Computed properties of PdPtCu4Zn6 (I4/mmm)

This crystal was derived from NiCu2Zn3 (P4/mmm) by replacing 50% of the Ni by Pd in an ordered pattern, then replacing Ni by Pt.

r2SCAN: meta-GGA DFT (our DFT code), gave the structure
HSE06: hybrid DFT (our DFT code), relaxed for itself
PBEsol: plane-wave DFT (our DFT code), relaxed for itself
PET-OMat-S: machine-learned potential, relaxed for itself

Computing times, on virtual CPUs of a shared AMD EPYC server
Method | k-points | One run
r2SCAN (our DFT code) | 7×7×7 | 74 s on 1 CPU
r2SCAN (VASP) | 7×7×7 | not given
PBEsol (our DFT code) | 7×7×7 | 43 s on 1 CPU
r2SCAN+rVV10 (our DFT code) | 7×7×7 | 49 s on 1 CPU
HISS (our DFT code) | 7×7×7 | 46 s on 12 CPUs
HSE06 (our DFT code) | 7×7×7 | 54 s on 12 CPUs
PET-OMat-S | n/a | under 1 s on 1 CPU
One run is the wall time to compute the 12-atom cell from scratch, at fixed geometry with those k-points, plus any analysis of its bands, orbitals and charges, which differs between methods.

HSE06 tends to make a metal's bands too wide and its moments too large, so a GGA is often nearer to measurement. The density of states is a broadened average over interpolated bands, and can be 20% or more from the value at the Fermi level itself.

{"space_group": "I4/mmm (No. 139)", "abc_angstrom": [4.215, 4.215, 17.554], "angles": [90, 90, 90], "sites": [["Pd", "2a", 0, 0, 0], ["Pt", "2b", 0, 0, 0.5], ["Cu", "4e", 0, 0, 0.1707], ["Cu", "4e", 0, 0, 0.3307], ["Zn", "4d", 0, 0.5, 0.25], ["Zn", "8g", 0, 0.5, 0.0896]]}

Property | r2SCAN | HSE06 | PBEsol | PET-OMat-S
Formation energy (eV/atom) | −0.263 | −0.312 | −0.247 | −0.237
Volume per atom (Å³) | 12.99 | 13.45 | 12.83 | 13.52
Bulk modulus (GPa) | n/a | n/a | 150 | n/a
Density of states within 0.4 eV of E_F (states/eV per atom) | 0.29 | 0.25 | 0.30 | n/a
Highest phonon at Γ (cm⁻¹) | n/a | n/a | 227 | 210

It has no band gap in r2SCAN. It has none in HISS or HSE06 either.

At 0 K, PBEsol finds no imaginary vibration at the zone centre, though PET-OMat-S finds almost no stiffness against one strain.